Computed properties of Hf2ZrCN (R3m)

The starting structure is that of Hf3N2 (R-3m), with 1/2 of the N replaced by C and 1/3 of the Hf replaced by Zr in one ordered arrangement.

Method
PBE: plane-wave DFT (Quantum ESPRESSO), gave the structure
PET-OMat-S: machine-learned potential, relaxed for itself

Computing times, on virtual CPUs of a shared server
Method | k-points | One run
PBE (Quantum ESPRESSO) | 13×13×13 | 93 s on 8 CPUs
r2SCAN+rVV10 (VASP) | 13×13×13 | not given
PET-OMat-S | n/a | under 1 s on 1 CPU
One run is the wall time to compute the 5-atom cell from scratch, at fixed geometry with those k-points, plus any analysis of its bands, orbitals and charges, which differs between methods.

The density of states is a broadened average over interpolated bands, and can be 20% or more from the value at the Fermi level itself. The formation energy's elemental references include diamond-cubic C. The k-mesh alone can make changes of about 3% in the density of states, so its trend here is hardly resolved.

Structure
The crystal is trigonal (R3m). Its primitive cell in fractional coordinates:
a, b, c = 3.285, 3.285, 8.095 Å; α, β, γ = 90°, 78.29°, 60°
C 0.7799 0.61 0.8301
N 0.2208 0.3896 0.1688
Zr 0.4486 0.7757 0.3271
Hf 0.5512 0.2244 0.6733
Hf 0.9995 0.0002 0.0007

Properties
Property | Method and value
Formation energy (eV/atom) | PBE gives −1.148, PET-OMat-S gives −1.174
Bulk modulus (GPa) | PET-OMat-S gives 171
Density of states within 0.4 eV of E_F (states/eV per atom) | PBE gives 0.52

Stability
At 0 K, PET-OMat-S finds no imaginary vibration in a supercell of 80 atoms.